Relaxed structures: CuInSe2

In CuInSe2, every In atom was replaced by Al or Ga. Each began in the structure of CuInSe2, and the atoms and the lattice relaxed within its symmetry.

CuInSe2 (I-42d), relaxed in PBEsol+D3 (SIESTA):
{"group": "I-42d", "cell": {"a": 5.719, "c": 11.644}, "sites": [["Cu", "4a", 0, 0, 0], ["In", "4b", 0, 0, 0.5], ["Se", "8d", 0.2148, 0.25, 0.125]]}

CuAlSe2 (I-42d), relaxed in PBEsol (VASP):
{"group": "I-42d", "cell": {"a": 5.562, "c": 11.036}, "sites": [["Al", "4b", 0, 0, 0.5], ["Cu", "4a", 0, 0, 0], ["Se", "8d", 0.2477, 0.25, 0.125]]}

CuAlSe2 (I-42d), relaxed in PBEsol+D3 (SIESTA):
{"group": "I-42d", "cell": {"a": 5.534, "c": 11.017}, "sites": [["Al", "4b", 0, 0, 0.5], ["Cu", "4a", 0, 0, 0], ["Se", "8d", 0.2481, 0.25, 0.125]]}

CuGaSe2 (I-42d), relaxed in PBEsol+D3 (SIESTA):
{"group": "I-42d", "cell": {"a": 5.549, "c": 11.08}, "sites": [["Cu", "4a", 0, 0, 0], ["Ga", "4b", 0, 0, 0.5], ["Se", "8d", 0.2413, 0.25, 0.125]]}

CuGaSe2 (I-42d), held on the lattice of CuInSe2, relaxed in PBEsol (VASP):
{"group": "I-42d", "cell": {"a": 5.767, "c": 11.608}, "sites": [["Cu", "4a", 0, 0, 0], ["Ga", "4b", 0, 0, 0.5], ["Se", "8d", 0.2439, 0.25, 0.125]]}

CuGaSe2 (I-42d), held on the lattice of CuInSe2, relaxed in LDA (GPAW):
{"group": "I-42d", "cell": {"a": 5.701, "c": 11.471}, "sites": [["Cu", "4a", 0, 0, 0], ["Ga", "4b", 0, 0, 0.5], ["Se", "8d", 0.2417, 0.25, 0.125]]}

CuGaSe2 (I-42d), held on the lattice of CuInSe2, relaxed in PBEsol+D3 (SIESTA):
{"group": "I-42d", "cell": {"a": 5.719, "c": 11.644}, "sites": [["Cu", "4a", 0, 0, 0], ["Ga", "4b", 0, 0, 0.5], ["Se", "8d", 0.2414, 0.25, 0.125]]}
